Relaxed structures: TiMoCu2

In TiMoCu2, every Mo atom was replaced by Nb or Ta. Each began in the structure of TiMoCu2, and the atoms and the lattice relaxed within its symmetry.

TiMoCu2 (Pmmm), relaxed in revPBE (Quantum ESPRESSO):
{"group": "Pmmm", "cell": {"a": 2.714, "b": 3.952, "c": 5.291}, "sites": [["Cu", "2q", 0, 0, 0.2461], ["Mo", "1f", 0.5, 0.5, 0], ["Ti", "1h", 0.5, 0.5, 0.5]]}

TiMoCu2 (Pmmm), relaxed in r2SCAN (our DFT code):
{"group": "Pmmm", "cell": {"a": 2.724, "b": 3.861, "c": 5.204}, "sites": [["Cu", "2q", 0, 0, 0.2476], ["Mo", "1f", 0.5, 0.5, 0], ["Ti", "1h", 0.5, 0.5, 0.5]]}

TiMoCu2 (Pmmm), relaxed in vdW-DF2 (SIESTA):
{"group": "Pmmm", "cell": {"a": 2.758, "b": 4.051, "c": 5.357}, "sites": [["Cu", "2q", 0, 0, 0.2479], ["Mo", "1f", 0.5, 0.5, 0], ["Ti", "1h", 0.5, 0.5, 0.5]]}

TiNbCu2 (Pmmm), relaxed in revPBE (Quantum ESPRESSO):
{"group": "Pmmm", "cell": {"a": 2.781, "b": 3.924, "c": 5.467}, "sites": [["Cu", "2q", 0, 0, 0.2542], ["Nb", "1f", 0.5, 0.5, 0], ["Ti", "1h", 0.5, 0.5, 0.5]]}

TiNbCu2 (Pmmm), relaxed in r2SCAN (our DFT code):
{"group": "Pmmm", "cell": {"a": 2.774, "b": 3.867, "c": 5.361}, "sites": [["Cu", "2q", 0, 0, 0.2555], ["Nb", "1f", 0.5, 0.5, 0], ["Ti", "1h", 0.5, 0.5, 0.5]]}

TiNbCu2 (Pmmm), relaxed in vdW-DF2 (SIESTA):
{"group": "Pmmm", "cell": {"a": 2.833, "b": 4.013, "c": 5.521}, "sites": [["Cu", "2q", 0, 0, 0.2545], ["Nb", "1f", 0.5, 0.5, 0], ["Ti", "1h", 0.5, 0.5, 0.5]]}

TiTaCu2 (Pmmm), relaxed in revPBE (Quantum ESPRESSO):
{"group": "Pmmm", "cell": {"a": 2.795, "b": 3.886, "c": 5.496}, "sites": [["Cu", "2q", 0, 0, 0.2527], ["Ta", "1f", 0.5, 0.5, 0], ["Ti", "1h", 0.5, 0.5, 0.5]]}

TiTaCu2 (Pmmm), relaxed in vdW-DF2 (SIESTA):
{"group": "Pmmm", "cell": {"a": 2.823, "b": 3.983, "c": 5.557}, "sites": [["Cu", "2q", 0, 0, 0.2519], ["Ta", "1f", 0.5, 0.5, 0], ["Ti", "1h", 0.5, 0.5, 0.5]]}

TiNbCu2 (Pmmm), held on the lattice of TiMoCu2, relaxed in PBEsol (our DFT code):
{"group": "Pmmm", "cell": {"a": 2.652, "b": 3.888, "c": 5.197}, "sites": [["Cu", "2q", 0, 0, 0.2549], ["Nb", "1f", 0.5, 0.5, 0], ["Ti", "1h", 0.5, 0.5, 0.5]]}

TiNbCu2 (Pmmm), held on the lattice of TiMoCu2, relaxed in revPBE (Quantum ESPRESSO):
{"group": "Pmmm", "cell": {"a": 2.715, "b": 3.952, "c": 5.291}, "sites": [["Cu", "2q", 0, 0, 0.2542], ["Nb", "1f", 0.5, 0.5, 0], ["Ti", "1h", 0.5, 0.5, 0.5]]}

TiNbCu2 (Pmmm), held on the lattice of TiMoCu2, relaxed in r2SCAN (our DFT code):
{"group": "Pmmm", "cell": {"a": 2.723, "b": 3.861, "c": 5.203}, "sites": [["Cu", "2q", 0, 0, 0.2554], ["Nb", "1f", 0.5, 0.5, 0], ["Ti", "1h", 0.5, 0.5, 0.5]]}

TiNbCu2 (Pmmm), held on the lattice of TiMoCu2, relaxed in vdW-DF2 (SIESTA):
{"group": "Pmmm", "cell": {"a": 2.759, "b": 4.052, "c": 5.356}, "sites": [["Cu", "2q", 0, 0, 0.2546], ["Nb", "1f", 0.5, 0.5, 0], ["Ti", "1h", 0.5, 0.5, 0.5]]}
